Relaxed structures: CoSO

One point defect at a time was put into CoSO: S vacancy; S-on-Co antisite; B interstitial. The perfect cell has 27 atoms. Its lattice was held, and the atoms relaxed.

CoSO (P3m1), relaxed in rev-vdW-DF2 (VASP):
{"group": "P3m1", "cell": {"a": 3.022, "c": 4.503}, "sites": [["Co", "1c", "2/3", "1/3", 0.0332], ["O", "1a", 0, 0, 0.2279], ["S", "1b", "1/3", "2/3", 0.7389]]}

A neutral S vacancy in CoSO (P3m1), 27-atom cell, spin-polarized, relaxed in rev-vdW-DF2 (VASP):
{"group": "R3m", "cell": {"a": 9.067, "c": 13.51}, "sites": [["Co", "9b", 0.1046, 0.5523, 0.4236], ["Co", "9b", 0.106, 0.553, 0.1011], ["Co", "9b", 0.1111, 0.2221, 0.1038], ["O", "9b", 0.2137, 0.1068, 0.7019], ["O", "9b", 0.218, 0.109, 0.0359], ["O", "9b", 0.2211, 0.1106, 0.3722], ["S", "3a", 0, 0, 0.2018], ["S", "3a", 0, 0, 0.5278], ["S", "18c", 0.0026, 0.3263, 0.865]]}

A neutral S-on-Co antisite in CoSO (P3m1), 27-atom cell, relaxed in rev-vdW-DF2 (VASP):
{"group": "R3m", "cell": {"a": 9.067, "c": 13.51}, "sites": [["Co", "3a", 0, 0, 0.212], ["Co", "3a", 0, 0, 0.5398], ["Co", "18c", 0.0014, 0.3397, 0.2138], ["O", "9b", 0.0911, 0.1822, 0.8134], ["O", "9b", 0.1067, 0.5533, 0.8164], ["O", "9b", 0.1092, 0.2184, 0.4763], ["S", "3a", 0, 0, 0.8711], ["S", "9b", 0.2191, 0.4381, 0.6478], ["S", "9b", 0.2207, 0.4414, 0.9733], ["S", "9b", 0.2217, 0.4435, 0.3044]]}

A neutral B interstitial in CoSO (P3m1), 27-atom cell, relaxed in rev-vdW-DF2 (VASP):
{"group": "R3m", "cell": {"a": 9.067, "c": 13.51}, "sites": [["B", "3a", 0, 0, 0.9961], ["Co", "9b", 0.103, 0.5515, 0.7812], ["Co", "9b", 0.1066, 0.5533, 0.1014], ["Co", "9b", 0.109, 0.5545, 0.4352], ["O", "9b", 0.1776, 0.0888, 0.0244], ["O", "9b", 0.219, 0.1095, 0.3742], ["O", "9b", 0.2214, 0.4428, 0.3665], ["S", "3a", 0, 0, 0.2071], ["S", "3a", 0, 0, 0.5323], ["S", "3a", 0, 0, 0.8465], ["S", "18c", 0.0023, 0.3355, 0.5352]]}
